Relaxed structures: Sn2Ta2SSe7

Biaxial strain was applied to Sn2Ta2SSe7 in the (0001) plane. Positive strain is tensile. The atoms and the rest of the lattice relaxed, so that the only stress is the imposed one.

Sn2Ta2SSe7 (P3m1), -1.6% biaxial strain in the (0001) plane, relaxed in r2SCAN+D3(BJ) (VASP):
{"group": "P3m1", "cell": {"a": 3.59, "c": 25.047}, "sites": [["S", "1a", 0, 0, 0.9365], ["Se", "1a", 0, 0, 0.1793], ["Se", "1a", 0, 0, 0.4383], ["Se", "1a", 0, 0, 0.692], ["Se", "1c", "2/3", "1/3", 0.0565], ["Se", "1c", "2/3", "1/3", 0.3111], ["Se", "1c", "2/3", "1/3", 0.5702], ["Se", "1c", "2/3", "1/3", 0.8188], ["Sn", "1b", "1/3", "2/3", 0.2453], ["Sn", "1b", "1/3", "2/3", 0.5042], ["Ta", "1b", "1/3", "2/3", 0.7554], ["Ta", "1b", "1/3", "2/3", 0.9925]]}

Sn2Ta2SSe7 (P3m1), -1.6% biaxial strain in the (0001) plane, relaxed in rev-vdW-DF2 (VASP):
{"group": "P3m1", "cell": {"a": 3.597, "c": 24.885}, "sites": [["S", "1a", 0, 0, 0.9354], ["Se", "1a", 0, 0, 0.1773], ["Se", "1a", 0, 0, 0.4365], ["Se", "1a", 0, 0, 0.6907], ["Se", "1c", "2/3", "1/3", 0.0576], ["Se", "1c", "2/3", "1/3", 0.3129], ["Se", "1c", "2/3", "1/3", 0.5722], ["Se", "1c", "2/3", "1/3", 0.8201], ["Sn", "1b", "1/3", "2/3", 0.2452], ["Sn", "1b", "1/3", "2/3", 0.5043], ["Ta", "1b", "1/3", "2/3", 0.7554], ["Ta", "1b", "1/3", "2/3", 0.9923]]}

Sn2Ta2SSe7 (P3m1), -0.8% biaxial strain in the (0001) plane, relaxed in r2SCAN+D3(BJ) (VASP):
{"group": "P3m1", "cell": {"a": 3.619, "c": 24.933}, "sites": [["S", "1a", 0, 0, 0.9368], ["Se", "1a", 0, 0, 0.1794], ["Se", "1a", 0, 0, 0.4384], ["Se", "1a", 0, 0, 0.6922], ["Se", "1c", "2/3", "1/3", 0.0563], ["Se", "1c", "2/3", "1/3", 0.3111], ["Se", "1c", "2/3", "1/3", 0.5701], ["Se", "1c", "2/3", "1/3", 0.8186], ["Sn", "1b", "1/3", "2/3", 0.2453], ["Sn", "1b", "1/3", "2/3", 0.5042], ["Ta", "1b", "1/3", "2/3", 0.7554], ["Ta", "1b", "1/3", "2/3", 0.9924]]}

Sn2Ta2SSe7 (P3m1), -0.8% biaxial strain in the (0001) plane, relaxed in rev-vdW-DF2 (VASP):
{"group": "P3m1", "cell": {"a": 3.626, "c": 24.76}, "sites": [["S", "1a", 0, 0, 0.9357], ["Se", "1a", 0, 0, 0.1773], ["Se", "1a", 0, 0, 0.4366], ["Se", "1a", 0, 0, 0.691], ["Se", "1c", "2/3", "1/3", 0.0574], ["Se", "1c", "2/3", "1/3", 0.3128], ["Se", "1c", "2/3", "1/3", 0.5722], ["Se", "1c", "2/3", "1/3", 0.8199], ["Sn", "1b", "1/3", "2/3", 0.2451], ["Sn", "1b", "1/3", "2/3", 0.5043], ["Ta", "1b", "1/3", "2/3", 0.7554], ["Ta", "1b", "1/3", "2/3", 0.9923]]}

Sn2Ta2SSe7 (P3m1), +0.8% biaxial strain in the (0001) plane, relaxed in r2SCAN+D3(BJ) (VASP):
{"group": "P3m1", "cell": {"a": 3.677, "c": 24.689}, "sites": [["S", "1a", 0, 0, 0.9373], ["Se", "1a", 0, 0, 0.1793], ["Se", "1a", 0, 0, 0.4386], ["Se", "1a", 0, 0, 0.6927], ["Se", "1c", "2/3", "1/3", 0.0558], ["Se", "1c", "2/3", "1/3", 0.3108], ["Se", "1c", "2/3", "1/3", 0.5701], ["Se", "1c", "2/3", "1/3", 0.8183], ["Sn", "1b", "1/3", "2/3", 0.2451], ["Sn", "1b", "1/3", "2/3", 0.5043], ["Ta", "1b", "1/3", "2/3", 0.7555], ["Ta", "1b", "1/3", "2/3", 0.9923]]}

Sn2Ta2SSe7 (P3m1), +0.8% biaxial strain in the (0001) plane, relaxed in rev-vdW-DF2 (VASP):
{"group": "P3m1", "cell": {"a": 3.685, "c": 24.502}, "sites": [["S", "1a", 0, 0, 0.9362], ["Se", "1a", 0, 0, 0.1773], ["Se", "1a", 0, 0, 0.4366], ["Se", "1a", 0, 0, 0.6914], ["Se", "1c", "2/3", "1/3", 0.0571], ["Se", "1c", "2/3", "1/3", 0.3127], ["Se", "1c", "2/3", "1/3", 0.5721], ["Se", "1c", "2/3", "1/3", 0.8196], ["Sn", "1b", "1/3", "2/3", 0.2451], ["Sn", "1b", "1/3", "2/3", 0.5043], ["Ta", "1b", "1/3", "2/3", 0.7555], ["Ta", "1b", "1/3", "2/3", 0.9922]]}

Sn2Ta2SSe7 (P3m1), +1.6% biaxial strain in the (0001) plane, relaxed in r2SCAN+D3(BJ) (VASP):
{"group": "P3m1", "cell": {"a": 3.706, "c": 24.566}, "sites": [["S", "1a", 0, 0, 0.9376], ["Se", "1a", 0, 0, 0.1793], ["Se", "1a", 0, 0, 0.4386], ["Se", "1a", 0, 0, 0.693], ["Se", "1c", "2/3", "1/3", 0.0557], ["Se", "1c", "2/3", "1/3", 0.3106], ["Se", "1c", "2/3", "1/3", 0.57], ["Se", "1c", "2/3", "1/3", 0.8182], ["Sn", "1b", "1/3", "2/3", 0.245], ["Sn", "1b", "1/3", "2/3", 0.5042], ["Ta", "1b", "1/3", "2/3", 0.7556], ["Ta", "1b", "1/3", "2/3", 0.9924]]}

Sn2Ta2SSe7 (P3m1), +1.6% biaxial strain in the (0001) plane, relaxed in rev-vdW-DF2 (VASP):
{"group": "P3m1", "cell": {"a": 3.714, "c": 24.366}, "sites": [["S", "1a", 0, 0, 0.9365], ["Se", "1a", 0, 0, 0.1772], ["Se", "1a", 0, 0, 0.4366], ["Se", "1a", 0, 0, 0.6916], ["Se", "1c", "2/3", "1/3", 0.057], ["Se", "1c", "2/3", "1/3", 0.3127], ["Se", "1c", "2/3", "1/3", 0.5721], ["Se", "1c", "2/3", "1/3", 0.8194], ["Sn", "1b", "1/3", "2/3", 0.245], ["Sn", "1b", "1/3", "2/3", 0.5043], ["Ta", "1b", "1/3", "2/3", 0.7555], ["Ta", "1b", "1/3", "2/3", 0.9922]]}

Sn2Ta2SSe7 (P3m1), +1.6% biaxial strain in the (0001) plane, other dimensions held, relaxed in r2SCAN+D3(BJ) (VASP):
{"group": "P3m1", "cell": {"a": 3.706, "c": 24.813}, "sites": [["S", "1a", 0, 0, 0.9378], ["Se", "1a", 0, 0, 0.1799], ["Se", "1a", 0, 0, 0.4394], ["Se", "1a", 0, 0, 0.6935], ["Se", "1c", "2/3", "1/3", 0.0549], ["Se", "1c", "2/3", "1/3", 0.3101], ["Se", "1c", "2/3", "1/3", 0.5696], ["Se", "1c", "2/3", "1/3", 0.8175], ["Sn", "1b", "1/3", "2/3", 0.2451], ["Sn", "1b", "1/3", "2/3", 0.5045], ["Ta", "1b", "1/3", "2/3", 0.7555], ["Ta", "1b", "1/3", "2/3", 0.9921]]}

Sn2Ta2SSe7 (P3m1), +1.6% biaxial strain in the (0001) plane, other dimensions held, relaxed in rev-vdW-DF2 (VASP):
{"group": "P3m1", "cell": {"a": 3.714, "c": 24.634}, "sites": [["S", "1a", 0, 0, 0.937], ["Se", "1a", 0, 0, 0.1777], ["Se", "1a", 0, 0, 0.4375], ["Se", "1a", 0, 0, 0.6923], ["Se", "1c", "2/3", "1/3", 0.0562], ["Se", "1c", "2/3", "1/3", 0.3118], ["Se", "1c", "2/3", "1/3", 0.5716], ["Se", "1c", "2/3", "1/3", 0.8189], ["Sn", "1b", "1/3", "2/3", 0.2448], ["Sn", "1b", "1/3", "2/3", 0.5045], ["Ta", "1b", "1/3", "2/3", 0.7555], ["Ta", "1b", "1/3", "2/3", 0.9922]]}
